Relaxed structures: Ti2RuB2

One point defect at a time was put into Ti2RuB2: Ti vacancy; Ru-on-Ti antisite. The perfect cell has 30 atoms. Its lattice was held, and the atoms relaxed.

Ti2RuB2 (P4/mbm), relaxed in r2SCAN+SOC:
{"group": "P4/mbm", "cell": {"a": 5.845, "c": 3.185}, "sites": [["B", "4h", 0.1093, 0.3907, 0.5], ["Ru", "2b", 0, 0, 0.5], ["Ti", "4g", 0.1776, 0.6776, 0]]}

A neutral Ti vacancy in Ti2RuB2 (P4/mbm), 30-atom cell, relaxed in r2SCAN:
{"group": "Amm2", "cell": {"a": 9.555, "b": 8.266, "c": 8.266}, "sites": [["B", "2b", 0.5, 0, 0.1092], ["B", "2b", 0.5, 0, 0.8914], ["B", "4c", 0.1645, 0, 0.1062], ["B", "4c", 0.168, 0, 0.891], ["B", "4e", 0.5, 0.1086, 0.499], ["B", "8f", 0.1661, 0.1071, 0.5027], ["Ru", "4e", 0.5, 0.2494, 0.7502], ["Ru", "8f", 0.1642, 0.249, 0.7497], ["Ti", "2a", 0, 0, 0.3239], ["Ti", "4c", 0.3301, 0, 0.3215], ["Ti", "4c", 0.3303, 0, 0.6779], ["Ti", "4d", 0, 0.1825, 0.9984], ["Ti", "8f", 0.3322, 0.1791, 0]]}

A neutral Ti vacancy in Ti2RuB2 (P4/mbm), 30-atom cell, relaxed in PBEsol:
{"group": "Amm2", "cell": {"a": 9.493, "b": 8.219, "c": 8.219}, "sites": [["B", "2b", 0.5, 0, 0.1103], ["B", "2b", 0.5, 0, 0.8904], ["B", "4c", 0.1646, 0, 0.1072], ["B", "4c", 0.1672, 0, 0.8894], ["B", "4e", 0.5, 0.1097, 0.499], ["B", "8f", 0.1657, 0.1082, 0.5029], ["Ru", "4e", 0.5, 0.2495, 0.7503], ["Ru", "8f", 0.1638, 0.2487, 0.7497], ["Ti", "2a", 0, 0, 0.3232], ["Ti", "4c", 0.33, 0, 0.3218], ["Ti", "4c", 0.3307, 0, 0.6778], ["Ti", "4d", 0, 0.1819, 0.9985], ["Ti", "8f", 0.3321, 0.1788, 0]]}

A neutral Ti vacancy in Ti2RuB2 (P4/mbm), 30-atom cell, relaxed in r2SCAN+SOC:
{"group": "Amm2", "cell": {"a": 9.555, "b": 8.266, "c": 8.266}, "sites": [["B", "2b", 0.5, 0, 0.1092], ["B", "2b", 0.5, 0, 0.8914], ["B", "4c", 0.1645, 0, 0.1062], ["B", "4c", 0.168, 0, 0.891], ["B", "4e", 0.5, 0.1086, 0.499], ["B", "8f", 0.166, 0.1072, 0.5026], ["Ru", "4e", 0.5, 0.2494, 0.7502], ["Ru", "8f", 0.1642, 0.249, 0.7497], ["Ti", "2a", 0, 0, 0.3239], ["Ti", "4c", 0.3301, 0, 0.3215], ["Ti", "4c", 0.3303, 0, 0.6779], ["Ti", "4d", 0, 0.1825, 0.9984], ["Ti", "8f", 0.3322, 0.1791, 0]]}

A neutral Ru-on-Ti antisite in Ti2RuB2 (P4/mbm), 30-atom cell, relaxed in r2SCAN:
{"group": "Amm2", "cell": {"a": 9.555, "b": 8.266, "c": 8.266}, "sites": [["B", "2b", 0.5, 0, 0.1101], ["B", "2b", 0.5, 0, 0.8909], ["B", "4c", 0.1644, 0, 0.1074], ["B", "4c", 0.1654, 0, 0.8875], ["B", "4e", 0.5, 0.1095, 0.5012], ["B", "8f", 0.1674, 0.1095, 0.5042], ["Ru", "2a", 0, 0, 0.66], ["Ru", "4e", 0.5, 0.2498, 0.7506], ["Ru", "8f", 0.1693, 0.2472, 0.2506], ["Ti", "2a", 0, 0, 0.3195], ["Ti", "4c", 0.3318, 0, 0.6786], ["Ti", "4c", 0.3332, 0, 0.3252], ["Ti", "4d", 0, 0.1799, 0.9995], ["Ti", "8f", 0.3338, 0.1769, 0.0001]]}

A neutral Ru-on-Ti antisite in Ti2RuB2 (P4/mbm), 30-atom cell, relaxed in PBEsol:
{"group": "Amm2", "cell": {"a": 9.493, "b": 8.219, "c": 8.219}, "sites": [["B", "2b", 0.5, 0, 0.1108], ["B", "2b", 0.5, 0, 0.8899], ["B", "4c", 0.1647, 0, 0.1085], ["B", "4c", 0.1647, 0, 0.8867], ["B", "4e", 0.5, 0.1103, 0.5012], ["B", "8f", 0.1675, 0.1102, 0.5035], ["Ru", "2a", 0, 0, 0.6621], ["Ru", "4e", 0.5, 0.2497, 0.7505], ["Ru", "8f", 0.1686, 0.2475, 0.2505], ["Ti", "2a", 0, 0, 0.3199], ["Ti", "4c", 0.3317, 0, 0.6783], ["Ti", "4c", 0.3336, 0, 0.3253], ["Ti", "4d", 0, 0.1797, 0.9999], ["Ti", "8f", 0.3337, 0.1767, 0.0001]]}

A neutral Ru-on-Ti antisite in Ti2RuB2 (P4/mbm), 30-atom cell, relaxed in r2SCAN+SOC:
{"group": "Amm2", "cell": {"a": 9.555, "b": 8.266, "c": 8.266}, "sites": [["B", "2b", 0.5, 0, 0.1101], ["B", "2b", 0.5, 0, 0.8908], ["B", "4c", 0.1645, 0, 0.1075], ["B", "4c", 0.1654, 0, 0.8875], ["B", "4e", 0.5, 0.1095, 0.5012], ["B", "8f", 0.1674, 0.1096, 0.5042], ["Ru", "2a", 0, 0, 0.66], ["Ru", "4e", 0.5, 0.2498, 0.7506], ["Ru", "8f", 0.1692, 0.2472, 0.2506], ["Ti", "2a", 0, 0, 0.3195], ["Ti", "4c", 0.3318, 0, 0.6786], ["Ti", "4c", 0.3332, 0, 0.3252], ["Ti", "4d", 0, 0.1799, 0.9994], ["Ti", "8f", 0.3338, 0.1769, 0.0001]]}
